Relaxed structures: MgInAlO4

In MgInAlO4, one Al atom in 4 was replaced by Sn or Pb. All runs used one cell of 28 atoms, in which the atoms and the lattice relaxed.

Sn substituting for Al in MgInAlO4 (R3m), 1 in 4, relaxed in PBEsol (Quantum ESPRESSO):
{"group": "R3m", "cell": {"a": 6.677, "c": 25.462}, "sites": [["Al", "9b", 0.1674, 0.3349, 0.5457], ["In", "3a", 0, 0, 0.9964], ["In", "9b", 0.169, 0.3381, 0.3321], ["Mg", "3a", 0, 0, 0.7854], ["Mg", "9b", 0.1703, 0.3407, 0.1162], ["O", "3a", 0, 0, 0.1317], ["O", "3a", 0, 0, 0.2924], ["O", "3a", 0, 0, 0.7065], ["O", "3a", 0, 0, 0.877], ["O", "9b", 0.0008, 0.5004, 0.7051], ["O", "9b", 0.1671, 0.3341, 0.6196], ["O", "9b", 0.1679, 0.3358, 0.4711], ["O", "9b", 0.1793, 0.3586, 0.2095], ["Sn", "3a", 0, 0, 0.2128]]}

Pb substituting for Al in MgInAlO4 (R3m), 1 in 4, spin-polarized, relaxed in PBEsol (Quantum ESPRESSO):
{"group": "R3m", "cell": {"a": 6.706, "c": 25.533}, "sites": [["Al", "9b", 0.1668, 0.3336, 0.121], ["In", "3a", 0, 0, 0.0026], ["In", "9b", 0.0052, 0.5026, 0.001], ["Mg", "3a", 0, 0, 0.2147], ["Mg", "9b", 0.0085, 0.5042, 0.2171], ["O", "3a", 0, 0, 0.1227], ["O", "3a", 0, 0, 0.294], ["O", "3a", 0, 0, 0.7031], ["O", "3a", 0, 0, 0.8736], ["O", "9b", 0.0027, 0.5014, 0.713], ["O", "9b", 0.005, 0.5025, 0.8628], ["O", "9b", 0.0428, 0.5214, 0.1242], ["O", "9b", 0.1671, 0.3341, 0.6282], ["Pb", "3a", 0, 0, 0.7872]]}
